Relaxed structures: Cu2FeSnS4

Biaxial strain was applied to Cu2FeSnS4 in the (100) plane. Positive strain is tensile. The atoms and the rest of the lattice relaxed, so that the only stress is the imposed one.

Cu2FeSnS4 (Fmm2), spin-polarized, relaxed in LDA (VASP):
{"group": "Fmm2", "cell": {"a": 7.512, "b": 7.537, "c": 10.396}, "sites": [["Cu", "8b", 0.25, 0.25, 0.2498], ["Fe", "4a", 0, 0, 0.0015], ["S", "8c", 0, 0.2282, 0.1333], ["S", "8d", 0.2253, 0, 0.8666], ["Sn", "4a", 0, 0, 0.4992]]}

Cu2FeSnS4 (Fmm2), +1.5% biaxial strain in the (100) plane, spin-polarized, relaxed in LDA (VASP):
{"group": "Fmm2", "cell": {"a": 7.403, "b": 7.651, "c": 10.552}, "sites": [["Cu", "8b", 0.25, 0.25, 0.2517], ["Fe", "4a", 0, 0, 0.0012], ["S", "8c", 0, 0.2261, 0.1313], ["S", "8d", 0.2274, 0, 0.8651], ["Sn", "4a", 0, 0, 0.5025]]}

Cu2FeSnS4 (Fmm2), +3% biaxial strain in the (100) plane, spin-polarized, relaxed in LDA (VASP):
{"group": "Fmm2", "cell": {"a": 7.293, "b": 7.764, "c": 10.708}, "sites": [["Cu", "8b", 0.25, 0.25, 0.2533], ["Fe", "4a", 0, 0, 0.0014], ["S", "8c", 0, 0.2236, 0.1295], ["S", "8d", 0.2288, 0, 0.8638], ["Sn", "4a", 0, 0, 0.5053]]}

Cu2FeSnS4 (Fmm2), +4.5% biaxial strain in the (100) plane, spin-polarized, relaxed in LDA (VASP):
{"group": "Fmm2", "cell": {"a": 7.171, "b": 7.877, "c": 10.864}, "sites": [["Cu", "8b", 0.25, 0.25, 0.2548], ["Fe", "4a", 0, 0, 0.0016], ["S", "8c", 0, 0.2203, 0.1278], ["S", "8d", 0.2301, 0, 0.8624], ["Sn", "4a", 0, 0, 0.5083]]}

Cu2FeSnS4 (Fmm2), +4.5% biaxial strain in the (100) plane, other dimensions held, spin-polarized, relaxed in LDA (VASP):
{"group": "Fmm2", "cell": {"a": 7.512, "b": 7.877, "c": 10.864}, "sites": [["Cu", "8b", 0.25, 0.25, 0.2517], ["Fe", "4a", 0, 0, 0.0016], ["S", "8c", 0, 0.2245, 0.1304], ["S", "8d", 0.2278, 0, 0.8653], ["Sn", "4a", 0, 0, 0.5034]]}
